Relaxed structures: FeIn2S4

The amount of Co in FeIn2S4 was varied, by putting it in place of one In atom in cells of 28 and 14 atoms. In each cell the atoms and the lattice relaxed.

FeIn2S4 (Fd-3m), spin-polarized, relaxed in r2SCAN (VASP):
{"group": "Fd-3m", "origin": 2, "cell": {"a": 10.617}, "sites": [["Fe", "8b", 0.125, 0.125, 0.625], ["In", "16c", 0, 0, 0], ["S", "32e", 0.0026, 0.0026, 0.2474]]}

Co substituting for In in FeIn2S4 (Fd-3m), 12.5% Co, spin-polarized, relaxed in PBE (VASP):
{"group": "P2/m", "cell": {"a": 7.449, "b": 7.442, "c": 10.503, "beta": 90.08}, "sites": [["Co", "1g", 0.5, 0, 0.5], ["Fe", "2m", 0.2587, 0, 0.1332], ["Fe", "2n", 0.2556, 0.5, 0.3857], ["In", "1b", 0, 0.5, 0], ["In", "1c", 0, 0, 0.5], ["In", "1e", 0.5, 0.5, 0], ["In", "4o", 0.2548, 0.2482, 0.7447], ["S", "2m", 0.003, 0, 0.7496], ["S", "2m", 0.495, 0, 0.2771], ["S", "2n", 0.0027, 0.5, 0.7433], ["S", "2n", 0.4997, 0.5, 0.2495], ["S", "4o", 0.2519, 0.2491, 0.9981], ["S", "4o", 0.2761, 0.2278, 0.4961]]}

Co substituting for In in FeIn2S4 (Fd-3m), 25% Co, spin-polarized, relaxed in PBE (VASP):
{"group": "R-3m", "cell": {"a": 7.339, "c": 17.969}, "sites": [["Co", "3b", 0, 0, 0.5], ["Fe", "6c", 0, 0, 0.1219], ["In", "9e", 0, 0.5, 0], ["S", "6c", 0, 0, 0.2495], ["S", "18h", 0.0239, 0.512, 0.2412]]}
